Trigonal Ag4AsBr from first principles

Ag4AsBr was derived from Na4AsF (R-3m; itself made from Na2O by substitution) by replacing Na by Ag, then replacing F by Br.

Structure relaxed by PBEsol in the program VASP. Relaxed separately: the machine-learned potential PET-MAD-S 1.6.

Computing times, on virtual CPUs of a shared server
Method | k-points | One run
PBEsol (VASP) | 9×9×9 | 1.9 min on 8 CPUs
MS2 (VASP) | 9×9×9 | 15 min on 4 CPUs
PET-MAD-S 1.6 | n/a | under 1 s on 1 CPU
One run is the wall time to compute the 6-atom cell from scratch, at fixed geometry with those k-points, plus any analysis of its bands, orbitals and charges, which differs between methods.

An atom moved by 1.2 Å as the cell relaxed, so its bonds may not be those that it was built with. The cell's proportions changed by 50% as it relaxed. A machine-learned potential finds that this structure, once disturbed, distorts and gains at least 72 meV per atom. The density of states is a broadened average over interpolated bands, and can be 20% or more from the value at the Fermi level itself. The formation energy's elemental references include the Br2 molecule.

Formation energy (eV/atom): PBEsol gives 0.092, PET-MAD-S 1.6 gives 0.019
Volume per atom (Å³): PBEsol gives 21.34, PET-MAD-S 1.6 gives 22.41
Density of states at E_F (states/eV per atom): PBEsol gives 0.17

It has no band gap in PBEsol.

At 0 K, PET-MAD-S 1.6 finds it unstable against strain. In PBEsol it is unstable against its elements.

The crystal is trigonal (R-3m). Its primitive cell in JSON:
{"lattice_angstrom": [[-4.5089, 0.0, 0.0], [2.2544, -3.9048, 0.0], [2.2544, 1.3016, 7.2731]], "species": ["Br", "Ag", "Ag", "Ag", "Ag", "As"], "fractional": [[0.0, 0.0, 0.0], [0.7672, 0.3836, 0.1508], [0.3844, 0.1922, 0.5766], [0.6156, 0.8078, 0.4234], [0.2328, 0.6164, 0.8492], [0.0, 0.5, 0.5]]}